Relaxed structures: VB2

In VB2, one V atom in 8 was replaced by La or Er. All runs used one cell of 24 atoms, in which the atoms and the lattice relaxed.

VB2 (P6/mmm), relaxed in optPBE-vdW (VASP):
{"group": "P6/mmm", "cell": {"a": 3.0, "c": 3.052}, "sites": [["B", "2d", "1/3", "2/3", 0.5], ["V", "1a", 0, 0, 0]]}

La substituting for V in VB2 (P6/mmm), 1 in 8, relaxed in r2SCAN (our DFT code):
{"group": "P6/mmm", "cell": {"a": 6.071, "c": 6.488}, "sites": [["B", "4h", "1/3", "2/3", 0.2566], ["B", "12o", 0.1707, 0.3414, 0.2717], ["La", "1a", 0, 0, 0], ["V", "1b", 0, 0, 0.5], ["V", "3f", 0, 0.5, 0], ["V", "3g", 0, 0.5, 0.5]]}

La substituting for V in VB2 (P6/mmm), 1 in 8, relaxed in PBEsol (our DFT code):
{"group": "P6/mmm", "cell": {"a": 6.063, "c": 6.395}, "sites": [["B", "4h", "1/3", "2/3", 0.2559], ["B", "12o", 0.1707, 0.3413, 0.2708], ["La", "1a", 0, 0, 0], ["V", "1b", 0, 0, 0.5], ["V", "3f", 0, 0.5, 0], ["V", "3g", 0, 0.5, 0.5]]}

La substituting for V in VB2 (P6/mmm), 1 in 8, relaxed in optPBE-vdW (VASP):
{"group": "P6/mmm", "cell": {"a": 6.094, "c": 6.57}, "sites": [["B", "4h", "1/3", "2/3", 0.2573], ["B", "12o", 0.1707, 0.3414, 0.2715], ["La", "1a", 0, 0, 0], ["V", "1b", 0, 0, 0.5], ["V", "3f", 0, 0.5, 0], ["V", "3g", 0, 0.5, 0.5]]}

La substituting for V in VB2 (P6/mmm), 1 in 8, relaxed in r2SCAN+SOC (our DFT code):
{"group": "P6/mmm", "cell": {"a": 6.071, "c": 6.489}, "sites": [["B", "4h", "1/3", "2/3", 0.2565], ["B", "12o", 0.1707, 0.3414, 0.2716], ["La", "1a", 0, 0, 0], ["V", "1b", 0, 0, 0.5], ["V", "3f", 0, 0.5, 0], ["V", "3g", 0, 0.5, 0.5]]}

La substituting for V in VB2 (P6/mmm), 1 in 8, relaxed in HSE06 (our DFT code):
{"group": "P6/mmm", "cell": {"a": 6.058, "c": 6.393}, "sites": [["B", "4h", "1/3", "2/3", 0.2541], ["B", "12o", 0.1709, 0.3418, 0.2716], ["La", "1a", 0, 0, 0], ["V", "1b", 0, 0, 0.5], ["V", "3f", 0, 0.5, 0], ["V", "3g", 0, 0.5, 0.5]]}
